Relaxed structures: Ga3NP2

In Ga3NP2, every Ga atom was replaced by B, Al or In. Each began in the structure of Ga3NP2, and the atoms and the lattice relaxed within its symmetry.

Ga3NP2 (P3m1), relaxed in r2SCAN+rVV10 (VASP):
{"group": "P3m1", "cell": {"a": 3.639, "c": 8.93}, "sites": [["Ga", "1a", 0, 0, 0.9741], ["Ga", "1b", "1/3", "2/3", 0.6957], ["Ga", "1c", "2/3", "1/3", 0.3344], ["N", "1b", "1/3", "2/3", 0.9146], ["P", "1a", 0, 0, 0.2361], ["P", "1c", "2/3", "1/3", 0.5951]]}

Ga3NP2 (P3m1), relaxed in revPBE (SIESTA):
{"group": "P3m1", "cell": {"a": 3.739, "c": 9.144}, "sites": [["Ga", "1a", 0, 0, 0.9741], ["Ga", "1b", "1/3", "2/3", 0.6951], ["Ga", "1c", "2/3", "1/3", 0.3345], ["N", "1b", "1/3", "2/3", 0.9137], ["P", "1a", 0, 0, 0.2371], ["P", "1c", "2/3", "1/3", 0.5955]]}

B3NP2 (P3m1), relaxed in PBEsol (VASP):
{"group": "P3m1", "cell": {"a": 3.015, "c": 7.399}, "sites": [["B", "1a", 0, 0, 0.9755], ["B", "1b", "1/3", "2/3", 0.6964], ["B", "1c", "2/3", "1/3", 0.3337], ["N", "1b", "1/3", "2/3", 0.9095], ["P", "1a", 0, 0, 0.2391], ["P", "1c", "2/3", "1/3", 0.5958]]}

Al3NP2 (P3m1), relaxed in r2SCAN+rVV10 (VASP):
{"group": "P3m1", "cell": {"a": 3.602, "c": 8.95}, "sites": [["Al", "1a", 0, 0, 0.9703], ["Al", "1b", "1/3", "2/3", 0.7027], ["Al", "1c", "2/3", "1/3", 0.335], ["N", "1b", "1/3", "2/3", 0.9137], ["P", "1a", 0, 0, 0.2314], ["P", "1c", "2/3", "1/3", 0.5968]]}

Al3NP2 (P3m1), relaxed in revPBE (SIESTA):
{"group": "P3m1", "cell": {"a": 3.66, "c": 9.048}, "sites": [["Al", "1a", 0, 0, 0.9706], ["Al", "1b", "1/3", "2/3", 0.7015], ["Al", "1c", "2/3", "1/3", 0.3346], ["N", "1b", "1/3", "2/3", 0.9139], ["P", "1a", 0, 0, 0.2324], ["P", "1c", "2/3", "1/3", 0.5969]]}
